Orthorhombic HfZrNiSi4 from first principles

The starting structure is that of Zr2CuGe4 (Cmcm), with Cu replaced by Ni, the Zr on one of its sites replaced by Hf, and Ge replaced by Si.

VASP relaxed the atoms and the lattice in PBE, with PBE PAW potentials (Si, Ni_pv, Zr_sv, Hf_pv), a 520 eV cutoff, Gaussian smearing of 0.1 eV and 7×7×7 k-points along the computed cell's own vectors. The spins are collinear and spin–orbit coupling is left out, so no moment has an orbital part. An atom's moment is the part within a sphere round it, so the atoms' moments needn't add up to the cell's.

Computing times, on virtual CPUs of a shared server
Method | k-points | Work | Runs | Total CPU time
PBE (VASP) | 7×7×7 | 1 cell of 14 atoms, relaxed | 6 | 7.2 h
A total includes any relaxation, mostly from another method's geometry, and further runs for band edges, spin states, other properties or references, whose cells and meshes can differ.

The PBE formation energy is against the pure elements, each relaxed by the same method, and has no fitted corrections. In a test on known compounds, such values lay typically 0.05 eV per atom from measured enthalpies, and over 0.18 in one case of ten. It doesn't show whether the crystal is stable against other compounds.

Property | Method and value
Net spin moment of the 14-atom cell | PBE gives 0.00 μB
Formation energy | PBE gives −0.639 eV/atom
Volume | PBE gives 15.73 Å³ per atom

In PBE the state given has no atom with a moment of 0.1 μB or more, and no gap or one of under 0.1 eV. Its spins started with sizes of 1.5 μB on Ni. The crystal was first relaxed from a start with parallel spins, and two other patterns of signs were then tried at that geometry. Both ended with much the same moments as the first. An order that wasn't tried may lie lower. The relaxation kept the symmetry of the atoms and their starting spins. Any distortions of under 0.02 Å were then averaged out.

The crystal is orthorhombic (Cmcm). Its 14-atom cell in extended XYZ format, in Å:
14
Lattice="0 0 -3.6735 -3.6867 0 0 -1.8434 16.2577 0" pbc="T T T"
Si -3.687 3.648 -0.918
Si -1.843 12.61 -2.755
Si -1.843 9.513 -0.918
Si -3.687 6.744 -2.755
Si -3.687 15.459 -2.755
Si -1.843 0.798 -0.918
Si -1.843 3.639 -2.755
Si -3.687 12.619 -0.918
Ni -1.843 8.129 -2.755
Ni -3.687 8.129 -0.918
Zr -1.843 5.753 -0.918
Zr -3.687 10.505 -2.755
Hf -1.843 14.75 -0.918
Hf -3.687 1.508 -2.755

Spin moments in μB, in the same order of atoms:
PBE: 0.00 0.00 0.00 0.00 0.00 0.00 0.00 0.00 0.00 0.00 0.00 0.00 0.00 0.00